Relaxed structures: Na2PtH4

Biaxial strain was applied to Na2PtH4 in the (100) plane. Positive strain is tensile. The atoms and the rest of the lattice relaxed, so that the only stress is the imposed one.

Na2PtH4 (I4/mmm), -3% biaxial strain in the (100) plane, relaxed in PBEsol (VASP):
{"group": "Immm", "cell": {"a": 5.034, "b": 5.267, "c": 6.447}, "sites": [["H", "8n", 0.2306, 0.2222, 0], ["Na", "4j", 0, 0.5, 0.2458], ["Pt", "2a", 0, 0, 0]]}

Na2PtH4 (I4/mmm), -1.5% biaxial strain in the (100) plane, relaxed in PBEsol (VASP):
{"group": "Immm", "cell": {"a": 5.111, "b": 5.227, "c": 6.547}, "sites": [["H", "8n", 0.2277, 0.2235, 0], ["Na", "4j", 0, 0.5, 0.248], ["Pt", "2a", 0, 0, 0]]}

Na2PtH4 (I4/mmm), +1.5% biaxial strain in the (100) plane, relaxed in PBEsol (VASP):
{"group": "Immm", "cell": {"a": 5.157, "b": 5.267, "c": 6.746}, "sites": [["H", "8n", 0.2258, 0.222, 0], ["Na", "4j", 0, 0.5, 0.2485], ["Pt", "2a", 0, 0, 0]]}

Na2PtH4 (I4/mmm), +3% biaxial strain in the (100) plane, relaxed in PBEsol (VASP):
{"group": "Immm", "cell": {"a": 5.124, "b": 5.345, "c": 6.846}, "sites": [["H", "8n", 0.227, 0.2192, 0], ["Na", "4j", 0, 0.5, 0.2473], ["Pt", "2a", 0, 0, 0]]}

Na2PtH4 (I4/mmm), +3% biaxial strain in the (100) plane, other dimensions held, relaxed in PBEsol (VASP):
{"group": "Immm", "cell": {"a": 5.189, "b": 5.345, "c": 6.846}, "sites": [["H", "8n", 0.2244, 0.219, 0], ["Na", "4j", 0, 0.5, 0.2484], ["Pt", "2a", 0, 0, 0]]}
